Relaxed structures: Ta3WIr4

In Ta3WIr4, one Ir atom in 16 (next to 4 Ir, 6 Ta and 2 W) was replaced by Pd, Pt or Au. All runs used one cell of 32 atoms, in which the atoms and the lattice relaxed.

Pd substituting for Ir (next to 4 Ir, 6 Ta and 2 W) in Ta3WIr4 (Pmmm), 1 in 16, relaxed in r2SCAN:
{"group": "Fmm2", "cell": {"a": 7.98, "b": 15.561, "c": 16.089}, "sites": [["Ir", "4a", 0, 0, 0.2489], ["Ir", "4a", 0, 0, 0.5014], ["Ir", "4a", 0, 0, 0.7482], ["Ir", "8b", 0.25, 0.25, 0.1252], ["Ir", "8b", 0.25, 0.25, 0.3749], ["Ir", "8c", 0, 0.2481, 0.0016], ["Ir", "8c", 0, 0.2499, 0.2485], ["Ir", "8d", 0.248, 0, 0.8756], ["Ir", "8d", 0.2483, 0, 0.1244], ["Pd", "4a", 0, 0, 0.0008], ["Ta", "8c", 0, 0.1252, 0.3748], ["Ta", "8c", 0, 0.1261, 0.874], ["Ta", "16e", 0.2473, 0.126, 0.5058], ["Ta", "16e", 0.2498, 0.1248, 0.7442], ["W", "8c", 0, 0.1252, 0.6248], ["W", "8c", 0, 0.1255, 0.1264]]}

Pd substituting for Ir (next to 4 Ir, 6 Ta and 2 W) in Ta3WIr4 (Pmmm), 1 in 16, relaxed in PBEsol:
{"group": "Fmm2", "cell": {"a": 7.937, "b": 15.52, "c": 15.999}, "sites": [["Ir", "4a", 0, 0, 0.2518], ["Ir", "4a", 0, 0, 0.4986], ["Ir", "4a", 0, 0, 0.7512], ["Ir", "8b", 0.25, 0.25, 0.125], ["Ir", "8b", 0.25, 0.25, 0.3748], ["Ir", "8c", 0, 0.2486, 0.9984], ["Ir", "8c", 0, 0.25, 0.7515], ["Ir", "8d", 0.2481, 0, 0.1244], ["Ir", "8d", 0.2484, 0, 0.8755], ["Pd", "4a", 0, 0, 0.9991], ["Ta", "8c", 0, 0.1251, 0.6251], ["Ta", "8c", 0, 0.126, 0.1259], ["Ta", "16e", 0.2477, 0.1259, 0.4947], ["Ta", "16e", 0.2498, 0.1249, 0.2552], ["W", "8c", 0, 0.1251, 0.3752], ["W", "8c", 0, 0.1256, 0.8738]]}

Pd substituting for Ir (next to 4 Ir, 6 Ta and 2 W) in Ta3WIr4 (Pmmm), 1 in 16, relaxed in HSE06:
{"group": "Fmm2", "cell": {"a": 7.964, "b": 15.524, "c": 16.051}, "sites": [["Ir", "4a", 0, 0, 0.2517], ["Ir", "4a", 0, 0, 0.4987], ["Ir", "4a", 0, 0, 0.7511], ["Ir", "8b", 0.25, 0.25, 0.125], ["Ir", "8b", 0.25, 0.25, 0.3748], ["Ir", "8c", 0, 0.2474, 0.9984], ["Ir", "8c", 0, 0.25, 0.7514], ["Ir", "8d", 0.2479, 0, 0.1244], ["Ir", "8d", 0.2482, 0, 0.8756], ["Pd", "4a", 0, 0, 0.9993], ["Ta", "8c", 0, 0.1251, 0.6252], ["Ta", "8c", 0, 0.1262, 0.1262], ["Ta", "16e", 0.2466, 0.1261, 0.4933], ["Ta", "16e", 0.2498, 0.1248, 0.2566], ["W", "8c", 0, 0.1252, 0.3754], ["W", "8c", 0, 0.1256, 0.8733]]}

Pt substituting for Ir (next to 4 Ir, 6 Ta and 2 W) in Ta3WIr4 (Pmmm), 1 in 16, relaxed in r2SCAN:
{"group": "Fmm2", "cell": {"a": 7.982, "b": 15.574, "c": 16.08}, "sites": [["Ir", "4a", 0, 0, 0.2519], ["Ir", "4a", 0, 0, 0.4986], ["Ir", "4a", 0, 0, 0.751], ["Ir", "8b", 0.25, 0.25, 0.125], ["Ir", "8b", 0.25, 0.25, 0.3748], ["Ir", "8c", 0, 0.249, 0.9983], ["Ir", "8c", 0, 0.25, 0.7515], ["Ir", "8d", 0.2485, 0, 0.1246], ["Ir", "8d", 0.2486, 0, 0.8755], ["Pt", "4a", 0, 0, 0.9992], ["Ta", "8c", 0, 0.125, 0.6251], ["Ta", "8c", 0, 0.1263, 0.1258], ["Ta", "16e", 0.2481, 0.1261, 0.4941], ["Ta", "16e", 0.2499, 0.1248, 0.2558], ["W", "8c", 0, 0.125, 0.3751], ["W", "8c", 0, 0.1257, 0.8741]]}

Pt substituting for Ir (next to 4 Ir, 6 Ta and 2 W) in Ta3WIr4 (Pmmm), 1 in 16, relaxed in PBEsol:
{"group": "Fmm2", "cell": {"a": 7.939, "b": 15.531, "c": 15.994}, "sites": [["Ir", "4a", 0, 0, 0.2519], ["Ir", "4a", 0, 0, 0.4986], ["Ir", "4a", 0, 0, 0.7511], ["Ir", "8b", 0.25, 0.25, 0.125], ["Ir", "8b", 0.25, 0.25, 0.3748], ["Ir", "8c", 0, 0.2492, 0.9984], ["Ir", "8c", 0, 0.25, 0.7515], ["Ir", "8d", 0.2486, 0, 0.1246], ["Ir", "8d", 0.2487, 0, 0.8754], ["Pt", "4a", 0, 0, 0.9992], ["Ta", "8c", 0, 0.125, 0.6251], ["Ta", "8c", 0, 0.1262, 0.1257], ["Ta", "16e", 0.2483, 0.126, 0.4947], ["Ta", "16e", 0.2499, 0.1248, 0.2553], ["W", "8c", 0, 0.1249, 0.375], ["W", "8c", 0, 0.1257, 0.8742]]}

Pt substituting for Ir (next to 4 Ir, 6 Ta and 2 W) in Ta3WIr4 (Pmmm), 1 in 16, relaxed in HSE06:
{"group": "Fmm2", "cell": {"a": 7.968, "b": 15.537, "c": 16.036}, "sites": [["Ir", "4a", 0, 0, 0.2519], ["Ir", "4a", 0, 0, 0.4987], ["Ir", "4a", 0, 0, 0.751], ["Ir", "8b", 0.25, 0.25, 0.125], ["Ir", "8b", 0.25, 0.25, 0.3747], ["Ir", "8c", 0, 0.2488, 0.9984], ["Ir", "8c", 0, 0.25, 0.2514], ["Ir", "8d", 0.2484, 0, 0.1246], ["Ir", "8d", 0.2485, 0, 0.8756], ["Pt", "4a", 0, 0, 0.9993], ["Ta", "8c", 0, 0.1249, 0.6252], ["Ta", "8c", 0, 0.1265, 0.1259], ["Ta", "16e", 0.2478, 0.1262, 0.4933], ["Ta", "16e", 0.25, 0.1247, 0.2566], ["W", "8c", 0, 0.125, 0.3752], ["W", "8c", 0, 0.1257, 0.8739]]}

Au substituting for Ir (next to 4 Ir, 6 Ta and 2 W) in Ta3WIr4 (Pmmm), 1 in 16, relaxed in r2SCAN:
{"group": "Fmm2", "cell": {"a": 7.977, "b": 15.628, "c": 16.079}, "sites": [["Au", "4a", 0, 0, 0.9998], ["Ir", "4a", 0, 0, 0.2519], ["Ir", "4a", 0, 0, 0.4987], ["Ir", "4a", 0, 0, 0.7511], ["Ir", "8b", 0.25, 0.25, 0.125], ["Ir", "8b", 0.25, 0.25, 0.3746], ["Ir", "8c", 0, 0.2478, 0.9983], ["Ir", "8c", 0, 0.2499, 0.7514], ["Ir", "8d", 0.2485, 0, 0.1248], ["Ir", "8d", 0.2489, 0, 0.8755], ["Ta", "8c", 0, 0.1251, 0.6255], ["Ta", "8c", 0, 0.1276, 0.1268], ["Ta", "16e", 0.2452, 0.1273, 0.4942], ["Ta", "16e", 0.2499, 0.1246, 0.2557], ["W", "8c", 0, 0.125, 0.3748], ["W", "8c", 0, 0.1263, 0.873]]}

Au substituting for Ir (next to 4 Ir, 6 Ta and 2 W) in Ta3WIr4 (Pmmm), 1 in 16, relaxed in PBEsol:
{"group": "Fmm2", "cell": {"a": 7.934, "b": 15.583, "c": 15.996}, "sites": [["Au", "4a", 0, 0, 0.9997], ["Ir", "4a", 0, 0, 0.2519], ["Ir", "4a", 0, 0, 0.4987], ["Ir", "4a", 0, 0, 0.7512], ["Ir", "8b", 0.25, 0.25, 0.125], ["Ir", "8b", 0.25, 0.25, 0.3746], ["Ir", "8c", 0, 0.2482, 0.9983], ["Ir", "8c", 0, 0.2499, 0.7514], ["Ir", "8d", 0.2486, 0, 0.1248], ["Ir", "8d", 0.249, 0, 0.8754], ["Ta", "8c", 0, 0.1251, 0.6255], ["Ta", "8c", 0, 0.1275, 0.1267], ["Ta", "16e", 0.2456, 0.1272, 0.4947], ["Ta", "16e", 0.2499, 0.1246, 0.2552], ["W", "8c", 0, 0.1249, 0.3748], ["W", "8c", 0, 0.1264, 0.8731]]}

Au substituting for Ir (next to 4 Ir, 6 Ta and 2 W) in Ta3WIr4 (Pmmm), 1 in 16, relaxed in HSE06:
{"group": "Fmm2", "cell": {"a": 7.963, "b": 15.591, "c": 16.041}, "sites": [["Au", "4a", 0, 0, 0.0001], ["Ir", "4a", 0, 0, 0.249], ["Ir", "4a", 0, 0, 0.5012], ["Ir", "4a", 0, 0, 0.7481], ["Ir", "8b", 0.25, 0.25, 0.1255], ["Ir", "8b", 0.25, 0.25, 0.3752], ["Ir", "8c", 0, 0.2474, 0.0017], ["Ir", "8c", 0, 0.2498, 0.2487], ["Ir", "8d", 0.2482, 0, 0.8752], ["Ir", "8d", 0.2486, 0, 0.1244], ["Ta", "8c", 0, 0.125, 0.3743], ["Ta", "8c", 0, 0.1279, 0.873], ["Ta", "16e", 0.2446, 0.1274, 0.5067], ["Ta", "16e", 0.2499, 0.1246, 0.7435], ["W", "8c", 0, 0.125, 0.6251], ["W", "8c", 0, 0.1263, 0.1272]]}
